Orthorhombic Ta2Nb3N5 from first principles

The starting structure is that of NbN (P-6m2), with 2/5 of the Nb replaced by Ta in one ordered arrangement.

The geometry is from PBE (VASP, 520 eV cutoff) under symmetry constraints. Values from the machine-learned potential PET-MAD-S 1.6 follow a separate relaxation.

Computing times, on virtual CPUs of a shared server
Method | k-points | One run
PBE (VASP) | 12×7×7 | not given
r2SCAN (Quantum ESPRESSO) | 12×7×7 | 16 min on 16 CPUs
PET-MAD-S 1.6 | n/a | under 1 s on 1 CPU
One run is the wall time to compute the 10-atom cell from scratch, at fixed geometry with those k-points, plus any analysis of its bands, orbitals and charges, which differs between methods.

The density of states is a broadened average over interpolated bands, and can be 20% or more from the value at the Fermi level itself.

{"space_group": "Amm2 (No. 38)", "abc_angstrom": [2.889, 14.785, 5.122], "angles": [90, 90, 90], "sites": [["N", "4d", 0, 0.1002, 0.2372], ["N", "4d", 0, 0.3013, 0.2312], ["N", "2a", 0, 0, 0.7299], ["Nb", "2b", 0.5, 0, 0.0682], ["Nb", "4e", 0.5, 0.2001, 0.0664], ["Ta", "4e", 0.5, 0.4, 0.0662]]}

Formation energy (eV/atom): PBE gives −1.169, PET-MAD-S 1.6 gives −1.368
Bulk modulus (GPa): PET-MAD-S 1.6 gives 273
Density of states within 0.4 eV of E_F (states/eV per atom): PBE gives 0.10

At 0 K, PET-MAD-S 1.6 finds no imaginary vibration in a supercell of 40 atoms.